Relaxed structures: Zr2MoCu

The outermost plane of Cu on both faces of a (110) film of Zr2MoCu was replaced by Ni, Zn or Au. The film has 12 atoms in its cell. They relaxed, at the in-plane lattice that an earlier step gave it.

A (110) film of Zr2MoCu, about 7 Å thick, relaxed in PBEsol (VASP):
12
Lattice="6.2387 0 0 0 4.7247 0 0 0 17.7247" pbc="T T F"
Zr 1.511 2.362 6.52
Zr 4.728 2.362 6.52
Mo 0 0 6.649
Cu 3.119 0 6.614
Zr 1.552 0 8.862
Zr 4.687 0 8.862
Mo 0 2.362 8.862
Cu 3.119 2.362 8.862
Mo 0 0 11.075
Cu 3.119 0 11.111
Zr 1.511 2.362 11.205
Zr 4.728 2.362 11.205

A (110) film of Zr2MoCu, about 7 Å thick, with Ni for the outermost Cu, relaxed in PBEsol (VASP):
12
Lattice="6.2387 0 0 0 4.7247 0 0 0 17.6785" pbc="T T F"
Zr 1.544 2.362 6.514
Zr 4.695 2.362 6.514
Mo 0 0 6.614
Ni 3.119 0 6.731
Zr 1.576 0 8.839
Zr 4.662 0 8.839
Mo 0 2.362 8.839
Cu 3.119 2.362 8.839
Ni 3.119 0 10.947
Mo 0 0 11.065
Zr 1.544 2.362 11.164
Zr 4.695 2.362 11.164

A (110) film of Zr2MoCu, about 7 Å thick, with Zn for the outermost Cu, relaxed in PBEsol (VASP):
12
Lattice="6.2387 0 0 0 4.7247 0 0 0 17.6785" pbc="T T F"
Zn 3.119 0 6.421
Zr 1.492 2.362 6.483
Zr 4.746 2.362 6.483
Mo 0 0 6.603
Zr 1.553 0 8.839
Zr 4.686 0 8.839
Mo 0 2.362 8.839
Cu 3.119 2.362 8.839
Mo 0 0 11.075
Zr 1.492 2.362 11.195
Zr 4.746 2.362 11.195
Zn 3.119 0 11.258

A (110) film of Zr2MoCu, about 7 Å thick, with Au for the outermost Cu, relaxed in PBEsol (VASP):
12
Lattice="6.2387 0 0 0 4.7247 0 0 0 17.6785" pbc="T T F"
Au 3.119 0 6.46
Zr 1.495 2.362 6.459
Zr 4.743 2.362 6.459
Mo 0 0 6.598
Zr 1.536 0 8.839
Zr 4.702 0 8.839
Mo 0 2.362 8.839
Cu 3.119 2.362 8.839
Mo 0 0 11.08
Au 3.119 0 11.218
Zr 1.495 2.362 11.219
Zr 4.743 2.362 11.219
